Relaxed structures: ScGaN2

One point defect at a time was put into ScGaN2: N vacancy; Ga vacancy; Sc-on-Ga antisite. The perfect cell has 28 atoms. Its lattice was held, and the atoms relaxed.

A neutral N vacancy in ScGaN2 (R-3m), 28-atom cell, relaxed in PBEsol (VASP):
{"group": "R3", "cell": {"a": 8.225, "c": 14.773}, "sites": [["Ga", "3a", 0, 0, 0.9988], ["Ga", "9b", 0.0483, 0.242, 0.6652], ["Ga", "9b", 0.143, 0.7138, 0.0001], ["N", "3a", 0, 0, 0.2541], ["N", "9b", 0.0464, 0.2367, 0.9198], ["N", "9b", 0.0493, 0.2396, 0.4128], ["N", "9b", 0.1417, 0.7138, 0.7467], ["N", "9b", 0.1443, 0.7131, 0.2547], ["Sc", "3a", 0, 0, 0.4988], ["Sc", "9b", 0.0454, 0.2373, 0.1667], ["Sc", "9b", 0.1364, 0.7151, 0.501]]}

A neutral Ga vacancy in ScGaN2 (R-3m), 28-atom cell, spin-polarized, relaxed in PBEsol (VASP):
{"group": "R-3", "cell": {"a": 8.225, "c": 14.773}, "sites": [["Ga", "18f", 0.0484, 0.2423, 0.6679], ["N", "6c", 0, 0, 0.2504], ["N", "18f", 0.0471, 0.2365, 0.413], ["N", "18f", 0.0532, 0.2579, 0.9168], ["Sc", "3b", 0, 0, 0.5], ["Sc", "18f", 0.0505, 0.2335, 0.1582]]}

A neutral Sc-on-Ga antisite in ScGaN2 (R-3m), 28-atom cell, relaxed in PBEsol (VASP):
{"group": "R-3", "cell": {"a": 8.225, "c": 14.773}, "sites": [["Ga", "18f", 0.0483, 0.2381, 0.6667], ["N", "6c", 0, 0, 0.2542], ["N", "18f", 0.0458, 0.2372, 0.4129], ["N", "18f", 0.0486, 0.2403, 0.9172], ["Sc", "3a", 0, 0, 0], ["Sc", "3b", 0, 0, 0.5], ["Sc", "18f", 0.0487, 0.2388, 0.1685]]}
